Relaxed structures: Co2NiSi6

Films of Co2NiSi6 with (100) faces were cut to different thicknesses. Each has the bulk's composition, and bare surfaces. Indices refer to the conventional cell of the ordered crystal (I4/mmm). On the cubic axes of the simpler crystal in which Co and Ni aren't told apart, (100) is of the type {110}. The in-plane lattice was held at the bulk's, and all atoms relaxed.

Co2NiSi6 (I4/mmm), relaxed in PBEsol (Quantum ESPRESSO):
{"group": "I4/mmm", "cell": {"a": 3.763, "c": 15.988}, "sites": [["Co", "4e", 0, 0, 0.3342], ["Ni", "2a", 0, 0, 0], ["Si", "4d", 0, 0.5, 0.25], ["Si", "8g", 0, 0.5, 0.0853]]}

The (100) surface of Co2NiSi6 (I4/mmm), 3.8 Å film, relaxed in PBEsol (Quantum ESPRESSO):
18
Lattice="15.9886 0 0 0 3.7629 0 0 0 14.8824" pbc="T T F"
Co 2.667 1.881 6.436
Ni 7.994 1.881 6.413
Co 13.322 1.881 6.436
Si 1.285 0 6.557
Si 4.031 0 6.582
Si 6.591 0 6.576
Si 9.398 0 6.576
Si 11.957 0 6.582
Si 14.703 0 6.557
Si 1.404 1.881 8.307
Si 3.963 1.881 8.3
Si 6.709 1.881 8.325
Si 9.28 1.881 8.325
Si 12.025 1.881 8.3
Si 14.585 1.881 8.307
Co 5.327 0 8.446
Co 10.661 0 8.446
Ni 0 0 8.47

The (100) surface of Co2NiSi6 (I4/mmm), 5.6 Å film, relaxed in PBEsol (Quantum ESPRESSO):
27
Lattice="15.9886 0 0 0 3.7629 0 0 0 16.7647" pbc="T T F"
Si 1.347 0 6.516
Si 4.002 0 6.548
Si 6.646 0 6.499
Si 9.342 0 6.499
Si 11.987 0 6.548
Si 14.642 0 6.516
Co 2.667 1.881 6.521
Ni 7.994 1.881 6.506
Co 13.322 1.881 6.521
Ni 0 0 8.382
Co 5.349 0 8.382
Co 10.64 0 8.382
Si 1.38 1.881 8.382
Si 3.998 1.881 8.382
Si 6.656 1.881 8.382
Si 9.332 1.881 8.382
Si 11.99 1.881 8.382
Si 14.609 1.881 8.382
Si 1.347 0 10.249
Si 4.002 0 10.217
Si 11.987 0 10.217
Si 14.642 0 10.249
Co 2.667 1.881 10.243
Co 13.322 1.881 10.243
Si 6.646 0 10.266
Si 9.342 0 10.266
Ni 7.994 1.881 10.259

The (100) surface of Co2NiSi6 (I4/mmm), 7.5 Å film, relaxed in PBEsol (Quantum ESPRESSO):
36
Lattice="15.9886 0 0 0 3.7629 0 0 0 18.6471" pbc="T T F"
Si 6.567 0 6.435
Si 9.421 0 6.435
Ni 7.994 1.881 6.352
Si 1.253 0 6.521
Si 3.999 0 6.536
Si 11.99 0 6.536
Si 14.735 0 6.521
Co 2.647 1.881 6.509
Co 13.341 1.881 6.509
Si 6.652 1.881 8.249
Si 9.336 1.881 8.249
Co 5.356 0 8.401
Co 10.632 0 8.401
Si 1.366 1.881 8.354
Si 3.984 1.881 8.377
Si 12.004 1.881 8.377
Si 14.622 1.881 8.354
Ni 0 0 8.526
Ni 7.994 1.881 10.121
Co 2.638 1.881 10.247
Co 13.35 1.881 10.247
Si 4.01 0 10.271
Si 6.628 0 10.293
Si 9.361 0 10.293
Si 11.979 0 10.271
Si 1.342 0 10.398
Si 14.647 0 10.398
Co 5.347 0 12.138
Co 10.642 0 12.138
Si 3.996 1.881 12.111
Si 6.741 1.881 12.126
Si 9.247 1.881 12.126
Si 11.993 1.881 12.111
Si 1.427 1.881 12.212
Si 14.562 1.881 12.212
Ni 0 0 12.295
